Ag8Au7Al (P3m1)

Ag8Au7Al was derived from Ag8Cu7Al (P3m1; itself made from Ag by substitution) by replacing Cu by Au.

Method
VASP relaxed the cell in PBE, with PBE PAW potentials (Al, Ag, Au), a 500 eV cutoff, Gaussian smearing of 0.1 eV. A copy was also relaxed with the machine-learned potential SevenNet-0.

Computing times, on virtual CPUs of a shared server
Method | k-points | One run
PBE (VASP) | 13×13×1 | 65 s on 8 CPUs
SevenNet-0 | n/a | under 1 s on 1 CPU
One run is the wall time to compute the 16-atom cell from scratch, at fixed geometry with those k-points, plus any analysis of its bands, orbitals and charges, which differs between methods.

The density of states is a broadened average over interpolated bands, and can be 20% or more from the value at the Fermi level itself.

Structure
Trigonal, P3m1 (No. 156), with a = 2.936 Å, c = 37.988 Å
Al 1b (1/3, 2/3, 0.5312)
Au 1b (1/3, 2/3, 0.1584), 1c (2/3, 1/3, 0.3487), 1c (2/3, 1/3, 0.4765), 1c (2/3, 1/3, 0.5859), 1c (2/3, 1/3, 0.7137), 1c (2/3, 1/3, 0.8399), 1b (1/3, 2/3, 0.9049)
Ag 1b (1/3, 2/3, 0.0314), 1c (2/3, 1/3, 0.0944), 1c (2/3, 1/3, 0.2222), 1b (1/3, 2/3, 0.2849), 1b (1/3, 2/3, 0.4123), 1b (1/3, 2/3, 0.6501), 1b (1/3, 2/3, 0.7770), 1c (2/3, 1/3, 0.9684)

Properties
Property | PBE | SevenNet-0
Formation energy (eV/atom) | −0.063 | −0.064
Volume per atom (Å³) | 17.73 | 17.96
Density of states within 0.4 eV of E_F (states/eV per atom) | 0.28 | n/a

It has no band gap in PBE.

Stability
At 0 K, SevenNet-0 finds a vibration that is very soft or unstable.